Na3LiZr2Se6 (C2/m)

Na3LiZr2Se6 was derived from Na2ZrSe3 (C2/m) by replacing 25% of the Na by Li in an ordered pattern.

How was it computed?
The geometry is from r2SCAN (our DFT code, 500 eV cutoff) under symmetry constraints. Single-point runs followed with G0W0@r2SCAN (VASP). Values from PBEsol (our DFT code) follow a separate relaxation.

Computing times, on virtual CPUs of a shared Intel Xeon server
Method | k-points | One run
r2SCAN (our DFT code) | 4×4×4 | 3 min on 2 CPUs
PBEsol (our DFT code) | 4×4×4 | 82 s on 1 CPU
LAK (VASP) | 4×4×4 | not given
DD-r2SCANH (VASP) | 3×3×2 | not given
HSE06 (VASP) | 3×3×2 | not given
G0W0@r2SCAN (VASP) | 3×3×2 | not given
evGW0@r2SCAN (VASP) | 2×2×2 | not given
One run is the wall time to compute the 12-atom cell from scratch, at fixed geometry with those k-points, plus any analysis of its bands, orbitals and charges, which differs between methods. One run of DD-r2SCANH (VASP) leaves out the run for its permittivity.

The G0W0@r2SCAN k-mesh misses a band edge, which was reached by a step of 0.17 eV along the r2SCAN bands.

Where are the atoms?
The crystal is monoclinic, C2/m (No. 12), with a = 6.955 Å, b = 11.975 Å, c = 7.049 Å, β = 108.2°. Its sites are Li 2a (0, 0, 0); Na 2d (0, 1/2, 1/2), 4g (0, 0.3428, 0); Se 4i (0.205, 0, 0.737), 8j (0.246, 0.1776, 0.271); Zr 4h (0, 0.1692, 1/2).

What does the calculation predict?
Property | Method and value
Band gap (eV) | r2SCAN gives 1.65, G0W0@r2SCAN gives 2.44, PBEsol gives 1.21
Formation energy (eV/atom) | r2SCAN gives −1.542, PBEsol gives −1.299
Volume per atom (Å³) | r2SCAN gives 23.24, PBEsol gives 22.63
Mean static permittivity | PBEsol gives 36.7
Harmonic-mean electron mass (m_e) | r2SCAN gives 0.683
Harmonic-mean hole mass (m_e) | r2SCAN gives 0.51

In r2SCAN the gap is indirect; the valence edge is mainly Se p; the conduction edge is mainly Zr d. The self-consistent evGW0@r2SCAN in the program VASP gives a band gap of 2.48 eV.

What is known of its stability?
At 0 K, r2SCAN finds no imaginary vibration at the zone centre. Its r2SCAN energy of mixing from Na2ZrSe3 and Li2ZrSe3 in the C2/m structure is +7 meV/atom.